Y4Ag3Hg (P4/mmm)

This crystal was derived from Y4Ag3Zn (P4/mmm) by replacing Zn by Hg.

Structure relaxed by r2SCAN in the program VASP. Also run on that structure: the hybrid HSE06 (VASP). Relaxed separately: PBEsol (VASP) and the machine-learned potential PET-MAD-S 1.6.

Computing times, on virtual CPUs of a shared Intel Xeon server
Method | k-points | One run
r2SCAN (VASP) | 11×11×3 | not given
r2SCAN (GPAW) | 11×11×3 | 2.7 min on 8 CPUs
PBEsol (VASP) | 11×11×3 | not given
mTASK (VASP) | 11×11×3 | not given
HSE06 (VASP) | 10×10×2 | not given
PET-MAD-S 1.6 | n/a | under 1 s on 1 CPU
One run is the wall time to compute the 8-atom cell from scratch, at fixed geometry with those k-points, plus any analysis of its bands, orbitals and charges, which differs between methods. HSE06 (VASP) takes its exact exchange from every second k-point along each axis.

HSE06 tends to make a metal's bands too wide and its moments too large, so a GGA is often nearer to measurement. The density of states is a broadened average over interpolated bands, and can be 20% or more from the value at the Fermi level itself.

Method | Formation energy (eV/atom) | Volume per atom (Å³) | Bulk modulus (GPa) | Density of states at E_F (states/eV per atom)
r2SCAN | −0.417 | 24.22 | n/a | 0.62
HSE06 | n/a | n/a | n/a | 0.52
PBEsol | −0.412 | 23.37 | n/a | 0.76
PET-MAD-S 1.6 | −0.399 | 24.38 | 65 | n/a

It has no band gap in r2SCAN. It has none in HSE06 either.

At 0 K, PET-MAD-S 1.6 finds no imaginary vibration in a supercell of 32 atoms.

data_Y4Ag3Hg
_symmetry_space_group_name_H-M 'P4/mmm'
_symmetry_Int_Tables_number 123
_cell_length_a 3.636
_cell_length_b 3.636
_cell_length_c 14.658
_cell_angle_alpha 90
_cell_angle_beta 90
_cell_angle_gamma 90
loop_
_atom_site_label
_atom_site_fract_x
_atom_site_fract_y
_atom_site_fract_z
Hg1 0.5 0.5 0.5
Y1 0 0 0.1239
Y2 0 0 0.3707
Ag1 0.5 0.5 0
Ag2 0.5 0.5 0.2473